Crystal record: PbPtSeTe (R3m)

This crystal was modelled from PbSnSeTe (R3m; itself made from Pb2SeTe by substitution) by replacing Sn by Pt.

We optimised the atoms and lattice with plane-wave PBEsol in VASP, keeping the symmetry. For comparison we relaxed it with the machine-learned potential PET-OMAD-S and LDA (GPAW).

Computing times, on virtual CPUs of a shared Intel Xeon server
Method | k-points | One run
PBEsol (VASP) | 10×10×10 | not given
LDA (GPAW) | 10×10×10 | 4 min on 4 CPUs
PET-OMAD-S | n/a | under 1 s on 1 CPU
One run is the wall time to compute the 4-atom cell from scratch, at fixed geometry with those k-points, plus any analysis of its bands, orbitals and charges, which differs between methods.

The cell's proportions changed by 29% as it relaxed. The Fermi velocity is from interpolated bands, which at times puts it 10 to 20% too low. The density of states is a broadened average over interpolated bands, and can be 20% or more from the value at the Fermi level itself.

data_PbPtSeTe
_symmetry_space_group_name_H-M 'R3m'
_symmetry_Int_Tables_number 160
_cell_length_a 3.796
_cell_length_b 3.796
_cell_length_c 23.976
_cell_angle_alpha 90
_cell_angle_beta 90
_cell_angle_gamma 120
loop_
_atom_site_label
_atom_site_fract_x
_atom_site_fract_y
_atom_site_fract_z
Se1 0 0 0.023
Pt1 0 0 0.7462
Te1 0 0 0.4741
Pb1 0 0 0.2566

Property | PBEsol | PET-OMAD-S | LDA
Formation energy (eV/atom) | −0.254 | −0.244 | −0.256
Volume per atom (Å³) | 24.94 | 24.23 | 24.17
Bulk modulus (GPa) | n/a | 62 | n/a
Density of states at E_F (states/eV per atom) | 0.42 | n/a | 0.42
Highest phonon at Γ (cm⁻¹) | n/a | 173 | 182
Mean Fermi velocity (10⁵ m/s) | 7.2 | n/a | 7.4

It has no band gap in PBEsol.

At 0 K, PBEsol in the program Quantum ESPRESSO finds no imaginary vibration at the zone centre.